Relaxed structures: VSn3S8

Sheets with different numbers of (0001) layers were taken from layered VSn3S8, stacked as in the bulk. Each sheet stands free in vacuum, and its atoms and in-plane lattice relaxed.

A sheet of VSn3S8 (P-3m1), 1 layer, spin-polarized, relaxed in PBE+D3(BJ) (GPAW) (doubtful: the cell's symmetry or starting geometry may have kept it from a lower structure):
12
Lattice="7.1985 0 0 -3.5992 6.2341 0 0 0 15.9755" pbc="T T F"
S 3.599 2.078 6.485
S 0 1.952 6.56
S -1.909 5.258 6.56
S 1.909 5.258 6.56
V 0 0 7.988
Sn 3.599 0 7.988
Sn -1.8 3.117 7.988
Sn 1.8 3.117 7.988
S 1.691 0.976 9.415
S 5.508 0.976 9.415
S 3.599 4.282 9.415
S 0 4.156 9.49

A sheet of VSn3S8 (P-3m1), 2 layers, spin-polarized, relaxed in PBE+D3(BJ) (GPAW) (doubtful: the cells may differ in a second way, such as a distortion that only some of them made, so their differences needn't come from the stated change):
24
Lattice="7.2233 0 0 -3.6117 6.2556 0 0 0 21.4832" pbc="T T F"
S 3.612 2.085 6.43
S 0 1.903 6.532
S -1.964 5.304 6.532
S 1.964 5.304 6.532
Sn -1.771 3.148 7.854
Sn 1.771 3.148 7.854
Sn 0 6.215 7.854
V 0 0 8.217
S 1.729 0.998 9.363
S 5.494 0.998 9.363
S 0 4.17 9.419
S 3.612 4.259 9.363
S 0 1.997 12.121
S 3.612 2.085 12.064
S -1.882 5.257 12.121
S 1.882 5.257 12.121
V 0 0 13.266
Sn 3.612 0.04 13.629
Sn 1.841 3.108 13.629
Sn 5.383 3.108 13.629
S 1.648 0.951 14.951
S 5.575 0.951 14.951
S 3.612 4.353 14.951
S 0 4.17 15.053
